Relaxed structures: Hf2Mn3Fe

One point defect at a time was put into Hf2Mn3Fe: Mn-on-Fe antisite; Hf-on-Fe antisite; Mn-on-Hf antisite. The perfect cell has 24 atoms. Its lattice was held, and the atoms relaxed.

A neutral Mn-on-Fe antisite in Hf2Mn3Fe (R-3m), 24-atom cell, spin-polarized, relaxed in r2SCAN (doubtful):
{"group": "R-3m", "cell": {"a": 9.971, "c": 12.021}, "sites": [["Fe", "9e", 0, 0.5, 0], ["Hf", "6c", 0, 0, 0.3748], ["Hf", "18h", 0.0036, 0.5018, 0.3751], ["Mn", "3a", 0, 0, 0], ["Mn", "18g", 0, 0.2498, 0.5], ["Mn", "18h", 0.0852, 0.1704, 0.1647]]}

A neutral Mn-on-Fe antisite in Hf2Mn3Fe (R-3m), 24-atom cell, spin-polarized, relaxed in PBEsol:
{"group": "R-3m", "cell": {"a": 9.647, "c": 12.103}, "sites": [["Fe", "9e", 0, 0.5, 0], ["Hf", "6c", 0, 0, 0.376], ["Hf", "18h", 0.0006, 0.5003, 0.376], ["Mn", "3a", 0, 0, 0], ["Mn", "18g", 0, 0.25, 0.5], ["Mn", "18h", 0.0834, 0.1669, 0.1665]]}

A neutral Hf-on-Fe antisite in Hf2Mn3Fe (R-3m), 24-atom cell, spin-polarized, relaxed in r2SCAN:
{"group": "R-3m", "cell": {"a": 9.971, "c": 12.021}, "sites": [["Fe", "9e", 0, 0.5, 0], ["Hf", "3a", 0, 0, 0], ["Hf", "6c", 0, 0, 0.3758], ["Hf", "18h", 0.0079, 0.504, 0.3753], ["Mn", "18g", 0, 0.2497, 0.5], ["Mn", "18h", 0.0868, 0.1736, 0.1716]]}

A neutral Hf-on-Fe antisite in Hf2Mn3Fe (R-3m), 24-atom cell, spin-polarized, relaxed in PBEsol:
{"group": "R-3m", "cell": {"a": 9.647, "c": 12.103}, "sites": [["Fe", "9e", 0, 0.5, 0], ["Hf", "3a", 0, 0, 0], ["Hf", "6c", 0, 0, 0.3784], ["Hf", "18h", 0.0082, 0.5041, 0.3763], ["Mn", "18g", 0, 0.2493, 0.5], ["Mn", "18h", 0.0865, 0.1729, 0.1726]]}

A neutral Mn-on-Hf antisite in Hf2Mn3Fe (R-3m), 24-atom cell, spin-polarized, relaxed in r2SCAN:
{"group": "R3m", "cell": {"a": 9.971, "c": 12.021}, "sites": [["Fe", "3a", 0, 0, 0.9997], ["Fe", "9b", 0.0021, 0.5011, 0.0004], ["Hf", "3a", 0, 0, 0.6196], ["Hf", "9b", 0.1668, 0.3337, 0.7084], ["Hf", "9b", 0.1712, 0.3423, 0.9601], ["Mn", "3a", 0, 0, 0.3744], ["Mn", "9b", 0.083, 0.166, 0.1676], ["Mn", "9b", 0.1668, 0.0834, 0.8339], ["Mn", "18c", 0.0002, 0.2474, 0.4992]]}

A neutral Mn-on-Hf antisite in Hf2Mn3Fe (R-3m), 24-atom cell, spin-polarized, relaxed in PBEsol:
{"group": "R3m", "cell": {"a": 9.647, "c": 12.103}, "sites": [["Fe", "3a", 0, 0, 0.0003], ["Fe", "9b", 0.1678, 0.3357, 0.3324], ["Hf", "3a", 0, 0, 0.3827], ["Hf", "9b", 0.0004, 0.5002, 0.6241], ["Hf", "9b", 0.0099, 0.505, 0.3737], ["Mn", "3a", 0, 0, 0.6246], ["Mn", "9b", 0.0829, 0.1658, 0.1659], ["Mn", "9b", 0.1661, 0.083, 0.8318], ["Mn", "18c", 0.0004, 0.2485, 0.5015]]}
